Relaxed structures: NbAu3

In NbAu3, one Au atom in 24 (next to 8 Au and 4 Nb) was replaced by Zn or Ag. All runs used one cell of 32 atoms, in which the atoms and the lattice relaxed.

NbAu3 (P4/mmm), relaxed in PBEsol:
{"group": "P4/mmm", "cell": {"a": 2.885, "c": 8.167}, "sites": [["Au", "1b", 0, 0, 0.5], ["Au", "2h", 0.5, 0.5, 0.2449], ["Nb", "1a", 0, 0, 0]]}

NbAu3 (P4/mmm), relaxed in HSE06:
{"group": "P4/mmm", "cell": {"a": 2.905, "c": 8.251}, "sites": [["Au", "1b", 0, 0, 0.5], ["Au", "2h", 0.5, 0.5, 0.2448], ["Nb", "1a", 0, 0, 0]]}

Zn substituting for Au (next to 8 Au and 4 Nb) in NbAu3 (P4/mmm), 1 in 24, relaxed in r2SCAN:
{"group": "I4mm", "cell": {"a": 8.215, "c": 16.501}, "sites": [["Au", "2a", 0, 0, 0.3784], ["Au", "2a", 0, 0, 0.623], ["Au", "2a", 0, 0, 0.8761], ["Au", "4b", 0, 0.5, 0.1208], ["Au", "4b", 0, 0.5, 0.3786], ["Au", "8c", 0.2452, 0.2452, 0.1223], ["Au", "8c", 0.2498, 0.2498, 0.3776], ["Au", "8d", 0, 0.2481, 0.2489], ["Au", "8d", 0, 0.2511, 0.7492], ["Nb", "8d", 0, 0.247, 0.9999], ["Nb", "8d", 0, 0.2488, 0.5005], ["Zn", "2a", 0, 0, 0.1303]]}

Zn substituting for Au (next to 8 Au and 4 Nb) in NbAu3 (P4/mmm), 1 in 24, relaxed in PBEsol:
{"group": "I4mm", "cell": {"a": 8.144, "c": 16.33}, "sites": [["Au", "2a", 0, 0, 0.3783], ["Au", "2a", 0, 0, 0.6229], ["Au", "2a", 0, 0, 0.8763], ["Au", "4b", 0, 0.5, 0.1215], ["Au", "4b", 0, 0.5, 0.378], ["Au", "8c", 0.2461, 0.2461, 0.1224], ["Au", "8c", 0.2497, 0.2497, 0.3773], ["Au", "8d", 0, 0.2481, 0.2489], ["Au", "8d", 0, 0.2508, 0.7493], ["Nb", "8d", 0, 0.2481, 0.9999], ["Nb", "8d", 0, 0.2494, 0.5005], ["Zn", "2a", 0, 0, 0.1296]]}

Zn substituting for Au (next to 8 Au and 4 Nb) in NbAu3 (P4/mmm), 1 in 24, relaxed in HSE06:
{"group": "I4mm", "cell": {"a": 8.185, "c": 16.56}, "sites": [["Au", "2a", 0, 0, 0.3778], ["Au", "2a", 0, 0, 0.6233], ["Au", "2a", 0, 0, 0.8756], ["Au", "4b", 0, 0.5, 0.1208], ["Au", "4b", 0, 0.5, 0.3786], ["Au", "8c", 0.2456, 0.2456, 0.1225], ["Au", "8c", 0.25, 0.25, 0.8773], ["Au", "8d", 0, 0.2487, 0.2493], ["Au", "8d", 0, 0.251, 0.7491], ["Nb", "8d", 0, 0.2465, 0.9998], ["Nb", "8d", 0, 0.2479, 0.5005], ["Zn", "2a", 0, 0, 0.1302]]}

Ag substituting for Au (next to 8 Au and 4 Nb) in NbAu3 (P4/mmm), 1 in 24, relaxed in r2SCAN:
{"group": "I4mm", "cell": {"a": 8.228, "c": 16.524}, "sites": [["Ag", "2a", 0, 0, 0.1283], ["Au", "2a", 0, 0, 0.3777], ["Au", "2a", 0, 0, 0.6222], ["Au", "2a", 0, 0, 0.8769], ["Au", "4b", 0, 0.5, 0.1216], ["Au", "4b", 0, 0.5, 0.378], ["Au", "8c", 0.2481, 0.2481, 0.1219], ["Au", "8c", 0.25, 0.25, 0.8778], ["Au", "8d", 0, 0.2499, 0.7494], ["Au", "8d", 0, 0.251, 0.2504], ["Nb", "8d", 0, 0.2495, 0.5], ["Nb", "8d", 0, 0.2495, 0.9995]]}

Ag substituting for Au (next to 8 Au and 4 Nb) in NbAu3 (P4/mmm), 1 in 24, relaxed in PBEsol:
{"group": "I4mm", "cell": {"a": 8.146, "c": 16.38}, "sites": [["Ag", "2a", 0, 0, 0.1275], ["Au", "2a", 0, 0, 0.3774], ["Au", "2a", 0, 0, 0.6226], ["Au", "2a", 0, 0, 0.8769], ["Au", "4b", 0, 0.5, 0.1221], ["Au", "4b", 0, 0.5, 0.3775], ["Au", "8c", 0.2485, 0.2485, 0.1222], ["Au", "8c", 0.2499, 0.2499, 0.3775], ["Au", "8d", 0, 0.2499, 0.7495], ["Au", "8d", 0, 0.2507, 0.2502], ["Nb", "8d", 0, 0.2496, 0.5001], ["Nb", "8d", 0, 0.2499, 0.9995]]}

Ag substituting for Au (next to 8 Au and 4 Nb) in NbAu3 (P4/mmm), 1 in 24, relaxed in HSE06:
{"group": "I4mm", "cell": {"a": 8.2, "c": 16.565}, "sites": [["Ag", "2a", 0, 0, 0.1282], ["Au", "2a", 0, 0, 0.3774], ["Au", "2a", 0, 0, 0.6224], ["Au", "2a", 0, 0, 0.8768], ["Au", "4b", 0, 0.5, 0.1218], ["Au", "4b", 0, 0.5, 0.3777], ["Au", "8c", 0.2485, 0.2485, 0.1221], ["Au", "8c", 0.2499, 0.2499, 0.8775], ["Au", "8d", 0, 0.2499, 0.7494], ["Au", "8d", 0, 0.2511, 0.2505], ["Nb", "8d", 0, 0.2494, 0.5], ["Nb", "8d", 0, 0.2497, 0.9994]]}
